Si4GePd3 (R3)

Si4GePd3 was derived from Si4GeSn3 (R3; itself made from Si by substitution) by replacing Sn by Pd.

How was it computed?
r2SCAN: meta-GGA DFT (our DFT code), gave the structure
PBEsol: plane-wave DFT (our DFT code), relaxed for itself
rMS-RPBEl: meta-GGA DFT (VASP), relaxed for itself

Computing times, on virtual CPUs of a shared Intel Xeon server
Method | k-points | One run
r2SCAN (our DFT code) | 7×7×7 | 2.2 min on 1 CPU
r2SCAN (VASP) | 7×7×7 | not given
PBEsol (our DFT code) | 7×7×7 | 93 s on 1 CPU
LAK (VASP) | 7×7×7 | not given
rMS-RPBEl (VASP) | 7×7×7 | not given
HSE06 (VASP) | 6×6×6 | not given
One run is the wall time to compute the 8-atom cell from scratch, at fixed geometry with those k-points, plus any analysis of its bands, orbitals and charges, which differs between methods. HSE06 (VASP) takes its exact exchange from every second k-point along each axis.

An atom moved by 1.7 Å as the cell relaxed, so its bonds may not be those that it was built with. The cell's proportions changed by 54% as it relaxed. A machine-learned potential finds that this structure, once disturbed, distorts and gains at least 38 meV per atom. rMS-RPBEl is a regularised meta-GGA “made simple”, meant for molecules on metals.

Where are the atoms?
data_Si4GePd3
_symmetry_space_group_name_H-M 'R3'
_symmetry_Int_Tables_number 146
_cell_length_a 7.577
_cell_length_b 7.577
_cell_length_c 7.362
_cell_angle_alpha 90
_cell_angle_beta 90
_cell_angle_gamma 120
loop_
_atom_site_label
_atom_site_fract_x
_atom_site_fract_y
_atom_site_fract_z
Si1 0.2995 0.0862 0.172
Si2 0 0 0.9502
Ge1 0 0 0.4676
Pd1 0.5662 0.0265 0.022

What is known of its stability?
At 0 K, PBEsol finds almost no stiffness against one strain.

What does the calculation predict?
Formation energy (eV/atom): r2SCAN gives −0.026, PBEsol gives −0.195, rMS-RPBEl gives −0.120
Volume per atom (Å³): r2SCAN gives 15.25, PBEsol gives 14.93, rMS-RPBEl gives 15.02
Highest TO phonon at Γ (cm⁻¹): PBEsol gives 287

It has no band gap in r2SCAN. It has none in HSE06 either. The machine-learned potential MACE-MPA-0 has no result, as it relaxes the crystal to another structure.